Relaxed structures: Ag3In4Sn

In Ag3In4Sn, one In atom in 16 (next to 3 Ag and 9 In) was replaced by Ga, Cd or Pb. All runs used one cell of 32 atoms, in which the atoms and the lattice relaxed.

Ga substituting for In (next to 3 Ag and 9 In) in Ag3In4Sn (P3m1), 1 in 16, relaxed in r2SCAN (doubtful: the cells may differ in a second way, such as a distortion that only some of them made, so their differences needn't come from the stated change):
{"group": "P3m1", "cell": {"a": 6.319, "c": 21.096}, "sites": [["Ag", "1b", "1/3", "2/3", 0.7726], ["Ag", "1b", "1/3", "2/3", 0.9782], ["Ag", "1c", "2/3", "1/3", 0.878], ["Ag", "3d", 0.164, 0.328, 0.8756], ["Ag", "3d", 0.3273, 0.1636, 0.9815], ["Ag", "3d", 0.3399, 0.17, 0.7718], ["Ga", "1a", 0, 0, 0.0869], ["In", "1a", 0, 0, 0.6601], ["In", "1b", "1/3", "2/3", 0.256], ["In", "1c", "2/3", "1/3", 0.3491], ["In", "3d", 0.0017, 0.5008, 0.6577], ["In", "3d", 0.0034, 0.5017, 0.0915], ["In", "3d", 0.1642, 0.3284, 0.3835], ["In", "3d", 0.3269, 0.1635, 0.2182], ["Sn", "1b", "1/3", "2/3", 0.5113], ["Sn", "3d", 0.3349, 0.1674, 0.523]]}

Ga substituting for In (next to 3 Ag and 9 In) in Ag3In4Sn (P3m1), 1 in 16, relaxed in PBEsol:
{"group": "P3m1", "cell": {"a": 6.296, "c": 20.403}, "sites": [["Ag", "1b", "1/3", "2/3", 0.7706], ["Ag", "1b", "1/3", "2/3", 0.982], ["Ag", "1c", "2/3", "1/3", 0.8791], ["Ag", "3d", 0.1665, 0.333, 0.8765], ["Ag", "3d", 0.3235, 0.1618, 0.9839], ["Ag", "3d", 0.3374, 0.1687, 0.7714], ["Ga", "1a", 0, 0, 0.0917], ["In", "1a", 0, 0, 0.6576], ["In", "1b", "1/3", "2/3", 0.2361], ["In", "1c", "2/3", "1/3", 0.3661], ["In", "3d", 0.001, 0.5005, 0.0947], ["In", "3d", 0.1663, 0.3326, 0.3743], ["In", "3d", 0.3297, 0.1648, 0.2273], ["In", "3d", 0.5002, 0.0004, 0.6567], ["Sn", "1b", "1/3", "2/3", 0.517], ["Sn", "3d", 0.3339, 0.1669, 0.5153]]}

Cd substituting for In (next to 3 Ag and 9 In) in Ag3In4Sn (P3m1), 1 in 16, relaxed in r2SCAN (doubtful: the cells may differ in a second way, such as a distortion that only some of them made, so their differences needn't come from the stated change):
{"group": "P3m1", "cell": {"a": 6.343, "c": 20.941}, "sites": [["Ag", "1b", "1/3", "2/3", 0.7719], ["Ag", "1b", "1/3", "2/3", 0.9788], ["Ag", "1c", "2/3", "1/3", 0.8784], ["Ag", "3d", 0.1641, 0.3282, 0.8751], ["Ag", "3d", 0.3266, 0.1633, 0.9814], ["Ag", "3d", 0.345, 0.1725, 0.771], ["Cd", "1a", 0, 0, 0.0938], ["In", "1a", 0, 0, 0.6624], ["In", "1b", "1/3", "2/3", 0.2372], ["In", "1c", "2/3", "1/3", 0.3904], ["In", "3d", 0.0008, 0.5004, 0.0922], ["In", "3d", 0.004, 0.502, 0.6558], ["In", "3d", 0.1639, 0.3277, 0.3691], ["In", "3d", 0.3351, 0.1675, 0.227], ["Sn", "1b", "1/3", "2/3", 0.4978], ["Sn", "3d", 0.3321, 0.1661, 0.5248]]}

Cd substituting for In (next to 3 Ag and 9 In) in Ag3In4Sn (P3m1), 1 in 16, relaxed in PBEsol:
{"group": "P3m1", "cell": {"a": 6.289, "c": 20.514}, "sites": [["Ag", "1b", "1/3", "2/3", 0.7703], ["Ag", "1b", "1/3", "2/3", 0.9804], ["Ag", "1c", "2/3", "1/3", 0.878], ["Ag", "3d", 0.1656, 0.3313, 0.8754], ["Ag", "3d", 0.3267, 0.1633, 0.9822], ["Ag", "3d", 0.3402, 0.1701, 0.7705], ["Cd", "1a", 0, 0, 0.0954], ["In", "1a", 0, 0, 0.6591], ["In", "1b", "1/3", "2/3", 0.2326], ["In", "1c", "2/3", "1/3", 0.3766], ["In", "3d", 0.0003, 0.5002, 0.0931], ["In", "3d", 0.0011, 0.5006, 0.6557], ["In", "3d", 0.1657, 0.3314, 0.3731], ["In", "3d", 0.3337, 0.1668, 0.2305], ["Sn", "1b", "1/3", "2/3", 0.5119], ["Sn", "3d", 0.3328, 0.1664, 0.5179]]}

Pb substituting for In (next to 3 Ag and 9 In) in Ag3In4Sn (P3m1), 1 in 16, relaxed in r2SCAN (doubtful: the cells may differ in a second way, such as a distortion that only some of them made, so their differences needn't come from the stated change):
{"group": "P3m1", "cell": {"a": 6.401, "c": 20.874}, "sites": [["Ag", "1b", "1/3", "2/3", 0.7688], ["Ag", "1b", "1/3", "2/3", 0.9794], ["Ag", "1c", "2/3", "1/3", 0.8723], ["Ag", "3d", 0.1699, 0.3398, 0.8741], ["Ag", "3d", 0.3218, 0.1609, 0.7701], ["Ag", "3d", 0.331, 0.1655, 0.9771], ["In", "1a", 0, 0, 0.6511], ["In", "1b", "1/3", "2/3", 0.2183], ["In", "1c", "2/3", "1/3", 0.3791], ["In", "3d", 0.1677, 0.3353, 0.3741], ["In", "3d", 0.3376, 0.1688, 0.2416], ["In", "3d", 0.5021, 0.0042, 0.0901], ["In", "3d", 0.5026, 0.0052, 0.6588], ["Pb", "1a", 0, 0, 0.103], ["Sn", "1b", "1/3", "2/3", 0.5335], ["Sn", "3d", 0.3313, 0.1657, 0.5123]]}

Pb substituting for In (next to 3 Ag and 9 In) in Ag3In4Sn (P3m1), 1 in 16, relaxed in PBEsol:
{"group": "P3m1", "cell": {"a": 6.349, "c": 20.441}, "sites": [["Ag", "1b", "1/3", "2/3", 0.7691], ["Ag", "1b", "1/3", "2/3", 0.9806], ["Ag", "1c", "2/3", "1/3", 0.8725], ["Ag", "3d", 0.1682, 0.3363, 0.8746], ["Ag", "3d", 0.3273, 0.1637, 0.7693], ["Ag", "3d", 0.3372, 0.1686, 0.9784], ["In", "1a", 0, 0, 0.6545], ["In", "1b", "1/3", "2/3", 0.2272], ["In", "1c", "2/3", "1/3", 0.377], ["In", "3d", 0.167, 0.3341, 0.3739], ["In", "3d", 0.3367, 0.1683, 0.238], ["In", "3d", 0.5007, 0.0014, 0.6572], ["In", "3d", 0.5012, 0.0025, 0.0928], ["Pb", "1a", 0, 0, 0.0987], ["Sn", "1b", "1/3", "2/3", 0.5203], ["Sn", "3d", 0.3329, 0.1664, 0.5159]]}
